Relaxed structures: HfZrO4

Films of HfZrO4 with (010) faces were cut to different thicknesses. Each has the bulk's composition, and bare surfaces. Indices refer to the conventional cell of the ordered crystal (Pc). The in-plane lattice was held at the bulk's, and all atoms relaxed.

HfZrO4 (Pc), relaxed in PBE (VASP):
{"group": "Pc", "cell": {"a": 5.076, "b": 5.294, "c": 5.105, "beta": 90.4}, "sites": [["Hf", "2a", 0.2685, 0.2826, 0.7605], ["O", "2a", 0.0672, 0.3869, 0.1117], ["O", "2a", 0.4608, 0.0214, 0.0121], ["O", "2a", 0.5333, 0.4781, 0.5098], ["O", "2a", 0.934, 0.1162, 0.6202], ["Zr", "2a", 0.7362, 0.2192, 0.2597]]}

The (010) surface of HfZrO4 (Pc), 5.3 Å film, relaxed in PBE (VASP):
12
Lattice="5.1047 0 0 -0.0353 5.0755 0 0 0 18.0678" pbc="T T F"
O 0.12 2.546 6.764
O 2.845 5.067 6.764
Zr 1.483 3.806 7.567
Hf 4.053 1.269 7.788
O 0.392 0.06 8.543
O 2.61 2.478 8.543
O 2.944 0.06 9.525
O 0.058 2.478 9.524
Hf 1.5 1.269 10.28
Zr 4.035 3.806 10.501
O 2.672 2.546 11.304
O 0.293 5.067 11.303

The (010) surface of HfZrO4 (Pc), 10.6 Å film, relaxed in PBE (VASP):
24
Lattice="5.1047 0 0 -0.0353 5.0755 0 0 0 23.362" pbc="T T F"
O 2.906 5.052 6.55
O 0.064 2.568 6.553
Zr 1.487 3.81 7.269
Hf 4.055 1.272 7.63
O 0.517 0.117 8.284
O 2.484 2.422 8.286
O 3.098 0.099 9.366
O 5.004 2.433 9.37
Hf 1.5 1.267 9.931
Zr 4.033 3.805 10.547
O 2.392 2.647 11.113
O 0.569 4.963 11.113
O 4.945 2.647 12.249
O 3.122 4.963 12.249
Zr 1.481 3.805 12.815
Hf 4.052 1.267 13.431
O 0.546 0.099 13.996
O 2.451 2.433 13.992
O 3.07 0.117 15.078
O 5.036 2.422 15.076
Hf 1.502 1.272 15.732
Zr 4.039 3.81 16.093
O 2.616 2.568 16.809
O 0.354 5.052 16.812

The (010) surface of HfZrO4 (Pc), 15.9 Å film, relaxed in PBE (VASP):
36
Lattice="5.1047 0 0 -0.0353 5.0755 0 0 0 28.6561" pbc="T T F"
O 0.014 2.542 6.597
O 2.745 5.049 6.738
Zr 1.328 3.762 7.484
Hf 3.956 1.28 7.704
O 0.396 0.166 8.408
O 2.569 2.564 8.558
O 0.039 2.587 9.242
O 3.019 0.204 9.489
Hf 1.395 1.332 10.123
Zr 3.96 3.781 10.446
O 0.56 4.814 11.08
O 2.644 2.412 11.368
O 0.107 2.393 11.879
O 3.132 4.808 12.224
Zr 1.399 3.739 12.827
Hf 3.985 1.326 13.162
O 0.588 0.272 13.763
O 2.671 2.649 14.103
O 0.119 2.649 14.553
O 3.141 0.272 14.893
Hf 1.433 1.326 15.495
Zr 3.951 3.739 15.829
O 0.58 4.808 16.432
O 2.659 2.393 16.777
O 0.092 2.412 17.288
O 3.112 4.814 17.576
Zr 1.408 3.781 18.21
Hf 3.947 1.332 18.533
O 0.467 0.204 19.167
O 2.591 2.587 19.414
O 0.016 2.564 20.099
O 2.948 0.166 20.248
Hf 1.404 1.28 20.952
Zr 3.88 3.762 21.172
O 0.192 5.049 21.918
O 2.566 2.541 22.059
